Relaxed structures: Ba2Cu2Cd2Te5

Hydrostatic pressure was applied to Ba2Cu2Cd2Te5. The atoms and the lattice relaxed at each pressure.

Ba2Cu2Cd2Te5 (P1), relaxed in HSE06:
22
Lattice="-7.5524 2.295 0.011 0.0024 9.1893 -0.0032 -3.7478 -2.2953 -10.2125" pbc="T T T"
Te -3.792 -2.251 -10.189
Ba -9.437 2.257 -8.366
Ba -9.563 6.93 -8.413
Te -6.78 4.707 -8.184
Te -6.892 -0.124 -8.086
Cd -5.384 2.228 -7.937
Cu -5.322 6.944 -7.93
Te -3.458 7.024 -6.054
Te -3.38 2.181 -5.887
Cu -8.219 9.122 -5.826
Cd -7.835 4.652 -5.6
Cd -3.281 4.686 -4.562
Cu -3.228 -0.081 -4.426
Te -7.952 2.163 -4.309
Te -7.824 7.039 -4.167
Cd -5.929 2.243 -2.312
Cu -5.949 6.948 -2.255
Te -4.416 9.08 -2.113
Te -4.511 4.703 -2.033
Ba -1.851 2.278 -1.815
Ba -1.776 6.905 -1.768
Te -7.498 6.848 -0.02

Ba2Cu2Cd2Te5 (P1), relaxed in PBEsol:
22
Lattice="-7.2856 2.2722 0.0496 0.0065 9.1116 -0.0005 -3.565 -2.2805 -10.0289" pbc="T T T"
Te -3.633 -2.214 -9.994
Ba -9.076 2.227 -8.102
Te -6.491 4.708 -8.117
Ba -9.286 6.868 -8.106
Te -6.617 -0.171 -7.934
Cd -5.196 2.212 -7.812
Cu -5.068 6.872 -7.784
Te -3.369 6.991 -5.845
Te -3.284 2.129 -5.7
Cu -7.963 9.013 -5.735
Cd -7.519 4.608 -5.542
Cd -3.144 4.632 -4.414
Cu -3.013 -0.065 -4.261
Te -7.618 2.105 -4.296
Te -7.438 6.99 -4.129
Cd -5.689 2.236 -2.227
Cu -5.727 6.886 -2.177
Te -4.241 8.982 -2.019
Ba -1.734 2.267 -1.89
Te -4.347 4.695 -1.891
Ba -1.634 6.839 -1.813
Te -7.202 6.77 0.009

Ba2Cu2Cd2Te5 (P1), relaxed in r2SCAN:
22
Lattice="-7.4742 2.2996 0.0144 0.0044 9.2143 -0.001 -3.7059 -2.3047 -10.1897" pbc="T T T"
Te -3.757 -2.249 -10.161
Ba -9.329 2.26 -8.317
Ba -9.489 6.943 -8.349
Te -6.674 4.742 -8.181
Te -6.801 -0.153 -8.044
Cd -5.332 2.23 -7.91
Cu -5.229 6.962 -7.923
Te -3.451 7.058 -5.998
Te -3.361 2.17 -5.829
Cu -8.18 9.122 -5.836
Cd -7.725 4.666 -5.593
Cd -3.251 4.696 -4.535
Cu -3.141 -0.079 -4.387
Te -7.862 2.142 -4.353
Te -7.7 7.073 -4.183
Cd -5.873 2.25 -2.315
Cu -5.91 6.97 -2.238
Te -4.389 9.089 -2.126
Te -4.496 4.736 -2.01
Ba -1.829 2.287 -1.852
Ba -1.745 6.921 -1.78
Te -7.412 6.857 -0.02

Ba2Cu2Cd2Te5 (P1), at 0.5 GPa, relaxed in HSE06:
22
Lattice="-7.504 2.2912 0.0074 0.0026 9.175 -0.0028 -3.7288 -2.2922 -10.1283" pbc="T T T"
Te -3.772 -2.247 -10.107
Ba -9.384 2.255 -8.298
Ba -9.512 6.917 -8.344
Te -6.744 4.698 -8.154
Te -6.855 -0.125 -8.058
Cd -5.364 2.226 -7.858
Cu -5.303 6.93 -7.871
Te -3.457 7.016 -5.989
Te -3.37 2.175 -5.816
Cu -8.176 9.104 -5.8
Cd -7.779 4.646 -5.57
Cd -3.261 4.681 -4.512
Cu -3.204 -0.082 -4.367
Te -7.893 2.155 -4.299
Te -7.757 7.033 -4.152
Cd -5.881 2.24 -2.307
Cu -5.904 6.937 -2.237
Te -4.386 9.066 -2.056
Te -4.483 4.696 -1.987
Ba -1.84 2.278 -1.799
Ba -1.758 6.893 -1.758
Te -7.451 6.835 -0.021

Ba2Cu2Cd2Te5 (P1), at 0.5 GPa, relaxed in PBEsol:
22
Lattice="-7.2249 2.2705 0.0469 0.0063 9.1043 0.001 -3.539 -2.2803 -9.9631" pbc="T T T"
Te -3.602 -2.213 -9.932
Te -6.454 4.702 -8.106
Ba -9.019 2.225 -8.039
Ba -9.228 6.86 -8.043
Te -6.575 -0.172 -7.92
Cd -5.174 2.213 -7.752
Cu -5.046 6.861 -7.737
Te -3.368 6.986 -5.788
Cu -7.905 9.003 -5.711
Te -3.274 2.128 -5.642
Cd -7.448 4.604 -5.523
Cd -3.119 4.629 -4.37
Te -7.54 2.102 -4.291
Cu -2.991 -0.066 -4.217
Te -7.354 6.984 -4.121
Cd -5.623 2.237 -2.224
Cu -5.666 6.876 -2.162
Te -4.198 8.974 -1.964
Ba -1.709 2.266 -1.883
Te -4.299 4.69 -1.842
Ba -1.601 6.833 -1.814
Te -7.145 6.764 0.012

Ba2Cu2Cd2Te5 (P1), at 0.5 GPa, relaxed in r2SCAN:
22
Lattice="-7.4239 2.2953 0.0136 0.0047 9.1984 0.0001 -3.6825 -2.3022 -10.1203" pbc="T T T"
Te -3.731 -2.245 -10.094
Ba -9.273 2.256 -8.254
Ba -9.436 6.927 -8.286
Te -6.637 4.733 -8.156
Te -6.762 -0.155 -8.019
Cu -5.205 6.945 -7.872
Cd -5.31 2.227 -7.849
Te -3.446 7.047 -5.943
Te -3.351 2.166 -5.772
Cu -8.129 9.103 -5.808
Cd -7.665 4.657 -5.566
Cd -3.231 4.689 -4.492
Cu -3.121 -0.079 -4.343
Te -7.798 2.134 -4.342
Te -7.633 7.06 -4.167
Cd -5.82 2.249 -2.306
Cu -5.861 6.956 -2.22
Te -4.354 9.072 -2.078
Te -4.46 4.728 -1.967
Ba -1.814 2.284 -1.841
Ba -1.721 6.908 -1.778
Te -7.364 6.843 -0.018

Ba2Cu2Cd2Te5 (P1), at 1 GPa, relaxed in HSE06:
22
Lattice="-7.4521 2.2879 0.0062 0.0029 9.1626 -0.0016 -3.7054 -2.2906 -10.0569" pbc="T T T"
Te -3.748 -2.243 -10.038
Ba -9.455 6.905 -8.28
Ba -9.327 2.252 -8.233
Te -6.705 4.691 -8.13
Te -6.813 -0.126 -8.03
Cd -5.342 2.224 -7.796
Cu -5.279 6.916 -7.817
Te -3.451 7.008 -5.932
Te -3.362 2.171 -5.756
Cu -8.126 9.088 -5.771
Cd -7.719 4.64 -5.544
Cd -3.241 4.675 -4.467
Cu -3.18 -0.083 -4.321
Te -7.827 2.15 -4.289
Te -7.688 7.023 -4.137
Cd -5.827 2.239 -2.296
Cu -5.854 6.922 -2.221
Te -4.353 9.051 -2.009
Te -4.445 4.69 -1.94
Ba -1.826 2.275 -1.791
Ba -1.734 6.883 -1.756
Te -7.401 6.824 -0.02

Ba2Cu2Cd2Te5 (P1), at 1 GPa, relaxed in PBEsol:
22
Lattice="-7.1577 2.2689 0.0467 0.007 9.1002 0.0015 -3.5064 -2.28 -9.9065" pbc="T T T"
Te -3.566 -2.212 -9.877
Te -6.406 4.698 -8.098
Ba -8.955 2.224 -7.978
Ba -9.162 6.854 -7.982
Te -6.527 -0.173 -7.909
Cd -5.145 2.212 -7.703
Cu -5.015 6.853 -7.695
Te -3.361 6.982 -5.735
Cu -7.833 8.997 -5.687
Te -3.263 2.128 -5.59
Cd -7.37 4.603 -5.509
Te -7.453 2.102 -4.286
Cd -3.091 4.627 -4.33
Cu -2.966 -0.065 -4.18
Te -7.261 6.979 -4.118
Cd -5.551 2.239 -2.216
Cu -5.599 6.868 -2.146
Ba -1.676 2.266 -1.882
Te -4.15 8.968 -1.917
Te -4.245 4.688 -1.796
Ba -1.562 6.829 -1.822
Te -7.078 6.76 0.014

Ba2Cu2Cd2Te5 (P1), at 1 GPa, relaxed in r2SCAN:
22
Lattice="-7.3758 2.2926 0.0123 0.0044 9.1865 0.0013 -3.6608 -2.3003 -10.0563" pbc="T T T"
Te -3.704 -2.241 -10.034
Ba -9.222 2.255 -8.195
Ba -9.387 6.916 -8.228
Te -6.603 4.726 -8.135
Te -6.726 -0.156 -7.996
Cd -5.291 2.225 -7.788
Cu -5.185 6.932 -7.83
Te -3.444 7.039 -5.894
Cu -8.084 9.087 -5.781
Te -3.34 2.162 -5.717
Cd -7.607 4.653 -5.542
Cd -3.209 4.685 -4.453
Cu -3.102 -0.081 -4.303
Te -7.738 2.129 -4.333
Te -7.567 7.053 -4.154
Cd -5.768 2.248 -2.303
Cu -5.816 6.944 -2.2
Te -4.323 9.059 -2.035
Te -4.425 4.723 -1.928
Ba -1.798 2.283 -1.833
Ba -1.698 6.899 -1.773
Te -7.32 6.833 -0.015

Ba2Cu2Cd2Te5 (P1), at 1.5 GPa, relaxed in HSE06:
22
Lattice="-7.399 2.2848 0.0036 0.0027 9.1502 -0.0006 -3.683 -2.2885 -9.9957" pbc="T T T"
Te -3.724 -2.238 -9.977
Ba -9.272 2.249 -8.174
Ba -9.405 6.893 -8.22
Te -6.671 4.684 -8.114
Te -6.776 -0.129 -8.01
Cu -5.258 6.901 -7.774
Cd -5.323 2.221 -7.744
Te -3.451 7.001 -5.881
Te -3.351 2.167 -5.705
Cu -8.076 9.073 -5.748
Cd -7.656 4.636 -5.524
Cd -3.219 4.67 -4.429
Cu -3.163 -0.082 -4.281
Te -7.761 2.144 -4.283
Te -7.615 7.016 -4.127
Cd -5.771 2.237 -2.291
Cu -5.801 6.911 -2.207
Te -4.316 9.038 -1.965
Te -4.407 4.685 -1.901
Ba -1.805 2.274 -1.788
Ba -1.708 6.873 -1.755
Te -7.347 6.813 -0.021

Ba2Cu2Cd2Te5 (P1), at 1.5 GPa, relaxed in PBEsol:
22
Lattice="-7.0951 2.2676 0.0454 0.0063 9.0934 0.0013 -3.4769 -2.2779 -9.8557" pbc="T T T"
Te -3.536 -2.211 -9.829
Te -6.367 4.695 -8.096
Te -6.481 -0.17 -7.897
Ba -8.899 2.224 -7.923
Ba -9.102 6.849 -7.928
Cd -5.119 2.216 -7.66
Cu -4.99 6.845 -7.657
Te -3.357 6.977 -5.688
Cu -7.769 8.99 -5.666
Te -3.251 2.127 -5.543
Cd -7.296 4.6 -5.5
Te -7.373 2.101 -4.283
Cd -3.068 4.624 -4.295
Cu -2.943 -0.065 -4.146
Te -7.176 6.973 -4.115
Cd -5.484 2.24 -2.211
Cu -5.535 6.86 -2.136
Ba -1.639 2.267 -1.887
Te -4.104 8.963 -1.872
Te -4.195 4.684 -1.753
Ba -1.527 6.823 -1.831
Te -7.016 6.756 0.016

Ba2Cu2Cd2Te5 (P1), at 1.5 GPa, relaxed in r2SCAN:
22
Lattice="-7.3241 2.2896 0.012 0.0045 9.1749 0.0015 -3.6357 -2.2977 -10.0014" pbc="T T T"
Te -3.677 -2.237 -9.982
Ba -9.334 6.906 -8.174
Ba -9.168 2.252 -8.14
Te -6.566 4.719 -8.121
Te -6.687 -0.157 -7.977
Cu -5.16 6.92 -7.791
Cd -5.269 2.224 -7.739
Te -3.439 7.031 -5.848
Cu -8.031 9.073 -5.758
Te -3.328 2.159 -5.67
Cd -7.544 4.648 -5.524
Cd -3.188 4.68 -4.418
Cu -3.081 -0.081 -4.268
Te -7.672 2.125 -4.326
Te -7.496 7.044 -4.144
Cd -5.713 2.248 -2.296
Cu -5.765 6.934 -2.184
Te -4.286 9.048 -1.995
Te -4.387 4.718 -1.892
Ba -1.775 2.281 -1.833
Ba -1.672 6.89 -1.776
Te -7.271 6.822 -0.012
